Relaxed structures: NbZrCN

Films of NbZrCN with (110) faces were cut to different thicknesses. Each has the bulk's composition, and bare surfaces. Indices refer to the conventional cell of the ordered crystal (P4/mmm). The in-plane lattice was held at the bulk's, and all atoms relaxed.

The (110) surface of NbZrCN (P4/mmm), 4.5 Å film, relaxed in PBEsol (Quantum ESPRESSO):
8
Lattice="4.531 0 0 0 4.4892 0 0 0 15.2455" pbc="T T F"
C 0 2.245 6.452
Zr 2.266 2.245 6.516
N 2.266 0 6.59
Nb 0 0 6.653
Nb 0 2.245 8.593
Zr 2.266 0 8.73
N 2.266 2.245 8.655
C 0 0 8.793

The (110) surface of NbZrCN (P4/mmm), 6.7 Å film, relaxed in PBEsol (Quantum ESPRESSO):
12
Lattice="4.531 0 0 0 4.4892 0 0 0 17.4911" pbc="T T F"
C 0 2.245 6.436
N 2.266 0 6.466
Zr 2.266 2.245 6.587
Nb 0 0 6.672
C 0 0 8.746
Zr 2.266 0 8.746
Nb 0 2.245 8.746
N 2.266 2.245 8.746
Nb 0 0 10.819
Zr 2.266 2.245 10.904
N 2.266 0 11.025
C 0 2.245 11.055

The (110) surface of NbZrCN (P4/mmm), 9.0 Å film, relaxed in PBEsol (Quantum ESPRESSO):
16
Lattice="4.531 0 0 0 4.4892 0 0 0 19.7366" pbc="T T F"
C 0 2.245 6.435
N 2.266 0 6.508
Zr 2.266 2.245 6.58
Nb 0 0 6.666
C 0 0 8.684
N 2.266 2.245 8.688
Zr 2.266 0 8.801
Nb 0 2.245 8.816
Nb 0 0 10.92
Zr 2.266 2.245 10.935
N 2.266 0 11.049
C 0 2.245 11.053
Nb 0 2.245 13.071
Zr 2.266 0 13.157
N 2.266 2.245 13.229
C 0 0 13.301
